Orthorhombic LiEuGe2 from first principles

The starting structure is Materials Project mp-1106100.

Method
VASP relaxed the atoms and the lattice in PBE+U, with PBE PAW potentials (Li_sv, Ge_d, Eu), a 520 eV cutoff, Gaussian smearing of 0.1 eV, U = 6 eV on Eu f and 3×7×3 k-points along the computed cell's own vectors. The spins are collinear and spin–orbit coupling is left out, so no moment has an orbital part. An atom's moment is the part within a sphere round it, so the atoms' moments needn't add up to the cell's. In a test, a search of spin orders like the one below ended with antiparallel spins for three in four known antiferromagnets, and with parallel ones for seven in eight ferromagnets.

Computing times, on virtual CPUs of a shared Intel Xeon server
Method | k-points | Work | Runs | Total CPU time
PBE+U (VASP) | 3×7×3 | 1 cell of 16 atoms, relaxed | 10 | 17 h
A total includes any relaxation, mostly from another method's geometry, and further runs for band edges, spin states, other properties or references, whose cells and meshes can differ.

The PBE+U formation energy is against the pure elements, each relaxed by the same method, and has no fitted corrections. In a test on known compounds, such values lay typically 0.05 eV per atom from measured enthalpies, and over 0.18 in one case of ten. It doesn't show whether the crystal is stable against other compounds.

Results
Property | Method and value
Net spin moment of the 16-atom cell | PBE+U gives 0.00 μB
Formation energy | PBE+U gives −0.547 eV/atom
Volume | PBE+U gives 22.60 Å³ per atom

In PBE+U the state given has antiparallel spins that cancel, and no gap or one of under 0.1 eV. Its spins started with sizes of 7 μB on Eu. The crystal was first relaxed from a start with parallel spins, and two other patterns of signs were then tried at that geometry. The lower lay 4 meV per atom of Eu below the first state, so it was relaxed in its turn and is the one given. The first had parallel spins, with a net moment of 28.47 μB for this cell. So small a difference leaves the true order open. The relaxation kept the symmetry of the atoms and their starting spins. Any distortions of under 0.02 Å were then averaged out.

Structure
The crystal is orthorhombic (Pnma). Its 16-atom cell in extended XYZ format, in Å:
16
Lattice="8.1447 0 0 0 4.009 0 0 0 11.0743" pbc="T T T"
Li 8.115 1.002 4.299
Li 4.043 1.002 1.238
Li 0.03 3.007 6.776
Li 4.102 3.007 9.836
Ge 5.886 1.002 10.347
Ge 1.814 1.002 6.265
Ge 2.258 3.007 0.727
Ge 6.331 3.007 4.81
Ge 5.428 1.002 3.561
Ge 1.355 1.002 1.976
Ge 2.717 3.007 7.513
Ge 6.789 3.007 9.098
Eu 5.162 1.002 7.023
Eu 1.09 1.002 9.588
Eu 2.982 3.007 4.051
Eu 7.055 3.007 1.486

Spin moments in μB, in the same order of atoms:
PBE+U: 0.00 0.00 0.00 0.00 0.01 −0.01 0.01 −0.01 0.00 0.00 0.00 0.00 6.73 −6.73 6.73 −6.73

Experiment
The measured lattice constant a is 8.0735 Å at 200 K (Bobev et al., 2011), while PBE+U gives 8.145 Å. The measured lattice constant b is 3.973 Å at 200 K (Bobev et al., 2011), while PBE+U gives 4.009 Å. The measured lattice constant c is 11.0099 Å at 200 K (Bobev et al., 2011), while PBE+U gives 11.074 Å.